Relaxed structures: ScNb3

A uniaxial stress strained ScNb3 along [100]. Positive strain is tensile. Indices refer to the conventional cell of the ordered crystal (P2/m). On the cubic axes of the simpler crystal in which Nb and Sc aren't told apart, [100] is of the type <111>. The atoms and the rest of the lattice relaxed, so that the only stress is the imposed one.

ScNb3 (P2/m), -1% uniaxial strain along [100], relaxed in PBEsol (Quantum ESPRESSO):
{"group": "P2/m", "cell": {"a": 2.816, "b": 4.678, "c": 5.629, "beta": 99.16}, "sites": [["Nb", "1e", 0.5, 0.5, 0], ["Nb", "2m", 0.2832, 0, 0.2391], ["Sc", "1f", 0, 0.5, 0.5]]}

ScNb3 (P2/m), -2% uniaxial strain along [100], relaxed in PBEsol (Quantum ESPRESSO):
{"group": "P2/m", "cell": {"a": 2.788, "b": 4.703, "c": 5.64, "beta": 98.99}, "sites": [["Nb", "1e", 0.5, 0.5, 0], ["Nb", "2m", 0.2814, 0, 0.2397], ["Sc", "1f", 0, 0.5, 0.5]]}

ScNb3 (P2/m), -3% uniaxial strain along [100], relaxed in PBEsol (Quantum ESPRESSO):
{"group": "P2/m", "cell": {"a": 2.76, "b": 4.728, "c": 5.651, "beta": 98.86}, "sites": [["Nb", "1e", 0.5, 0.5, 0], ["Nb", "2m", 0.2797, 0, 0.2403], ["Sc", "1f", 0, 0.5, 0.5]]}

ScNb3 (P2/m), -3% uniaxial strain along [100], other dimensions held, relaxed in PBEsol (Quantum ESPRESSO):
{"group": "P2/m", "cell": {"a": 2.76, "b": 4.653, "c": 5.614, "beta": 99.05}, "sites": [["Nb", "1e", 0.5, 0.5, 0], ["Nb", "2m", 0.2808, 0, 0.2412], ["Sc", "1f", 0, 0.5, 0.5]]}
